Relaxed structures: Sn2Ge2S2TeSe

In Sn2Ge2S2TeSe, every Ge atom was replaced by Zn or Pb. Each began in the structure of Sn2Ge2S2TeSe, and the atoms and the lattice relaxed within its symmetry.

Sn2Ge2S2TeSe (Pm), relaxed in rev-vdW-DF2 (VASP):
{"group": "Pm", "cell": {"a": 4.394, "b": 4.029, "c": 11.404, "beta": 90.47}, "sites": [["Ge", "1a", 0.0592, 0, 0.3859], ["Ge", "1b", 0.6187, 0.5, 0.633], ["S", "1a", 0.5027, 0, 0.0947], ["S", "1b", 0.0016, 0.5, 0.8949], ["Se", "1a", 0.0047, 0, 0.6107], ["Sn", "1a", 0.4068, 0, 0.8671], ["Sn", "1b", 0.9105, 0.5, 0.1232], ["Te", "1b", 0.4959, 0.5, 0.3905]]}

Sn2Zn2S2TeSe (Pm), relaxed in rVV10 (our DFT code):
{"group": "Pm", "cell": {"a": 4.217, "b": 4.164, "c": 12.291, "beta": 90.22}, "sites": [["S", "1a", 0.6575, 0, 0.0916], ["S", "1b", 0.1554, 0.5, 0.898], ["Se", "1a", 0.1257, 0, 0.633], ["Sn", "1a", 0.597, 0, 0.8775], ["Sn", "1b", 0.1006, 0.5, 0.1107], ["Te", "1b", 0.6202, 0.5, 0.3685], ["Zn", "1a", 0.6225, 0, 0.5102], ["Zn", "1b", 0.1211, 0.5, 0.5104]]}

Sn2Zn2S2TeSe (Pm), relaxed in rev-vdW-DF2 (VASP):
{"group": "Pm", "cell": {"a": 4.139, "b": 4.107, "c": 12.196, "beta": 90.15}, "sites": [["S", "1a", 0.6462, 0, 0.092], ["S", "1b", 0.1449, 0.5, 0.8979], ["Se", "1a", 0.1257, 0, 0.6337], ["Sn", "1a", 0.6063, 0, 0.8782], ["Sn", "1b", 0.1087, 0.5, 0.1104], ["Te", "1b", 0.622, 0.5, 0.3674], ["Zn", "1a", 0.6235, 0, 0.51], ["Zn", "1b", 0.1226, 0.5, 0.5103]]}

Sn2Zn2S2TeSe (Pm), relaxed in LDA (CP2K):
{"group": "Pm", "cell": {"a": 4.066, "b": 4.034, "c": 11.932, "beta": 90.2}, "sites": [["S", "1a", 0.6462, 0, 0.0926], ["S", "1b", 0.1444, 0.5, 0.897], ["Se", "1a", 0.1281, 0, 0.6342], ["Sn", "1a", 0.6025, 0, 0.8776], ["Sn", "1b", 0.1057, 0.5, 0.1107], ["Te", "1b", 0.6233, 0.5, 0.367], ["Zn", "1a", 0.6255, 0, 0.5103], ["Zn", "1b", 0.1243, 0.5, 0.5107]]}

Sn2Pb2S2TeSe (Pm), relaxed in r2SCAN+rVV10 (our DFT code):
{"group": "Pm", "cell": {"a": 4.647, "b": 4.189, "c": 11.726, "beta": 90.48}, "sites": [["Pb", "1a", 0.0602, 0, 0.3692], ["Pb", "1b", 0.6275, 0.5, 0.6456], ["S", "1a", 0.5069, 0, 0.0896], ["S", "1b", 0.0077, 0.5, 0.9019], ["Se", "1a", 0.043, 0, 0.6129], ["Sn", "1a", 0.3609, 0, 0.8747], ["Sn", "1b", 0.8629, 0.5, 0.1176], ["Te", "1b", 0.5308, 0.5, 0.3886]]}

Sn2Pb2S2TeSe (Pm), relaxed in rVV10 (our DFT code):
{"group": "Pm", "cell": {"a": 4.658, "b": 4.304, "c": 11.962, "beta": 90.58}, "sites": [["Pb", "1a", 0.071, 0, 0.3688], ["Pb", "1b", 0.6366, 0.5, 0.6457], ["S", "1a", 0.4898, 0, 0.0932], ["S", "1b", 0.9913, 0.5, 0.8986], ["Se", "1a", 0.0581, 0, 0.6133], ["Sn", "1a", 0.354, 0, 0.877], ["Sn", "1b", 0.856, 0.5, 0.1156], ["Te", "1b", 0.5433, 0.5, 0.3878]]}

Sn2Pb2S2TeSe (Pm), relaxed in rev-vdW-DF2 (VASP):
{"group": "Pm", "cell": {"a": 4.569, "b": 4.25, "c": 11.754, "beta": 90.64}, "sites": [["Pb", "1a", 0.0585, 0, 0.3662], ["Pb", "1b", 0.6272, 0.5, 0.6472], ["S", "1a", 0.4943, 0, 0.0945], ["S", "1b", 0.9955, 0.5, 0.8982], ["Se", "1a", 0.0561, 0, 0.6127], ["Sn", "1a", 0.3637, 0, 0.8757], ["Sn", "1b", 0.8667, 0.5, 0.1177], ["Te", "1b", 0.5379, 0.5, 0.3878]]}

Sn2Pb2S2TeSe (Pm), relaxed in LDA (CP2K):
{"group": "Pm", "cell": {"a": 4.527, "b": 4.132, "c": 11.402, "beta": 90.31}, "sites": [["Pb", "1a", 0.0701, 0, 0.3643], ["Pb", "1b", 0.6342, 0.5, 0.6505], ["S", "1a", 0.4933, 0, 0.0941], ["S", "1b", 0.9985, 0.5, 0.8973], ["Se", "1a", 0.0452, 0, 0.6121], ["Sn", "1a", 0.3642, 0, 0.8727], ["Sn", "1b", 0.8629, 0.5, 0.1197], ["Te", "1b", 0.5316, 0.5, 0.3893]]}
